Relaxed structures: Hf2TiS2Se4

In Hf2TiS2Se4, every Hf atom was replaced by Zr or Sn. Each began in the structure of Hf2TiS2Se4, and the atoms and the lattice relaxed within its symmetry.

Zr2TiS2Se4 (P-3m1), relaxed in r2SCAN+D3(BJ):
{"group": "P-3m1", "cell": {"a": 3.669, "c": 17.969}, "sites": [["S", "2d", "1/3", "2/3", 0.0719], ["Se", "2d", "1/3", "2/3", 0.4161], ["Se", "2d", "1/3", "2/3", 0.764], ["Ti", "1a", 0, 0, 0], ["Zr", "2c", 0, 0, 0.326]]}

Zr2TiS2Se4 (P-3m1), relaxed in rVV10:
{"group": "P-3m1", "cell": {"a": 3.703, "c": 18.014}, "sites": [["S", "2d", "1/3", "2/3", 0.0729], ["Se", "2d", "1/3", "2/3", 0.4175], ["Se", "2d", "1/3", "2/3", 0.7659], ["Ti", "1a", 0, 0, 0], ["Zr", "2c", 0, 0, 0.3256]]}

Sn2TiS2Se4 (P-3m1), relaxed in r2SCAN+D3(BJ):
{"group": "P-3m1", "cell": {"a": 3.701, "c": 18.168}, "sites": [["S", "2d", "1/3", "2/3", 0.0703], ["Se", "2d", "1/3", "2/3", 0.4133], ["Se", "2d", "1/3", "2/3", 0.7643], ["Sn", "2c", 0, 0, 0.3245], ["Ti", "1a", 0, 0, 0]]}

Sn2TiS2Se4 (P-3m1), relaxed in rVV10:
{"group": "P-3m1", "cell": {"a": 3.775, "c": 17.985}, "sites": [["S", "2d", "1/3", "2/3", 0.0711], ["Se", "2d", "1/3", "2/3", 0.417], ["Se", "2d", "1/3", "2/3", 0.7674], ["Sn", "2c", 0, 0, 0.3246], ["Ti", "1a", 0, 0, 0]]}
